Relaxed structures: KFe2S6

In KFe2S6 at 8 GPa, every Fe atom was replaced by Ru or Re. Each began in the structure of KFe2S6, and the atoms and the lattice relaxed at 8 GPa within its symmetry.

KFe2S6 (Fd-3m), at 8 GPa, spin-polarized, not the ground state, relaxed in PBE (GPAW):
{"group": "Fd-3m", "origin": 2, "cell": {"a": 10.91}, "sites": [["Fe", "16c", 0, 0, 0], ["K", "8b", 0.125, 0.125, 0.625], ["S", "48f", 0.1004, 0.375, 0.375]]}

KRu2S6 (Fd-3m), at 8 GPa, relaxed in PBE (GPAW):
{"group": "Fd-3m", "origin": 2, "cell": {"a": 11.145}, "sites": [["K", "8b", 0.125, 0.125, 0.625], ["Ru", "16c", 0, 0, 0], ["S", "48f", 0.1094, 0.375, 0.375]]}

KRe2S6 (Fd-3m), at 8 GPa, relaxed in PBE (GPAW):
{"group": "Fd-3m", "origin": 2, "cell": {"a": 11.626}, "sites": [["K", "8b", 0.125, 0.125, 0.625], ["Re", "16c", 0, 0, 0], ["S", "48f", 0.091, 0.375, 0.375]]}
